Relaxed structures: CrOCl

In a sheet of CrOCl, one Cr atom in 8 was replaced by Fe, Ni or Sn. All runs used one cell of 24 atoms, in which the atoms and the in-plane lattice relaxed.

Fe substituting for Cr in a sheet of CrOCl, 1 in 8, spin-polarized, relaxed in PBEsol:
24
Lattice="-6.3526 -3.8105 0 6.3526 -3.8105 0 0 0 17.8433" pbc="T T F"
Cl -1.66 -5.716 6.337
Cl 1.66 -5.716 6.337
Cl -1.563 -1.905 6.419
Cl 1.563 -1.905 6.419
Fe 0 -5.716 7.939
Cr -3.16 -1.905 8.077
Cr 0 -1.905 8.118
Cr 3.16 -1.905 8.077
O 0 -7.608 8.535
O -3.176 -3.81 8.53
O 0 -3.824 8.535
O 3.176 -3.81 8.53
O -1.67 -5.716 9.337
O 1.67 -5.716 9.337
O -1.581 -1.905 9.338
O 1.581 -1.905 9.338
Cr -4.757 -3.789 9.78
Cr -1.596 -3.832 9.78
Cr 1.596 -3.832 9.78
Cr 4.757 -3.789 9.78
Cl 0 -7.584 11.444
Cl 0 -3.847 11.444
Cl -3.176 -3.81 11.455
Cl 3.176 -3.81 11.455

Ni substituting for Cr in a sheet of CrOCl, 1 in 8, spin-polarized, relaxed in PBEsol (doubtful):
24
Lattice="-6.3262 -3.7994 0 6.3262 -3.7994 0 0 0 17.8433" pbc="T T F"
Cl -1.621 -5.699 6.395
Cl 1.621 -5.699 6.395
Cl -1.561 -1.9 6.414
Cl 1.561 -1.9 6.414
Ni 0 -5.699 7.971
Cr -3.153 -5.699 8.069
Cr 3.153 -5.699 8.069
Cr 0 -1.9 8.089
O -3.163 -3.799 8.52
O 3.163 -3.799 8.52
O 0 -3.754 8.558
O 0 -0.045 8.558
O -1.654 -5.699 9.346
O 1.654 -5.699 9.346
O -1.596 -1.9 9.333
O 1.596 -1.9 9.333
Cr -4.751 -3.779 9.758
Cr -1.575 -3.82 9.758
Cr 1.575 -3.82 9.758
Cr 4.751 -3.779 9.758
Cl 0 -7.566 11.443
Cl -3.163 -3.799 11.435
Cl 0 -3.833 11.443
Cl 3.163 -3.799 11.435

Sn substituting for Cr in a sheet of CrOCl, 1 in 8, spin-polarized, relaxed in PBEsol:
24
Lattice="-6.5001 -3.8426 0 6.5001 -3.8426 0 0 0 17.8433" pbc="T T F"
Cl -2.046 -5.764 6.162
Cl 2.046 -5.764 6.162
Cl -1.505 -1.921 6.507
Cl 1.505 -1.921 6.507
Sn 0 -5.764 7.69
Cr -3.179 -1.921 8.107
Cr 3.179 -1.921 8.107
Cr 0 -1.921 8.228
O -3.25 -3.843 8.538
O 3.25 -3.843 8.538
O 0 -3.799 8.619
O 0 -0.043 8.619
O -1.736 -5.764 9.292
O 1.736 -5.764 9.292
O -1.643 -1.921 9.413
O 1.643 -1.921 9.413
Cr -1.641 -3.878 9.79
Cr 1.641 -3.878 9.79
Cr -4.859 -3.807 9.79
Cr 4.859 -3.807 9.79
Cl 0 -7.597 11.437
Cl 0 -3.931 11.437
Cl -3.25 -3.843 11.446
Cl 3.25 -3.843 11.446
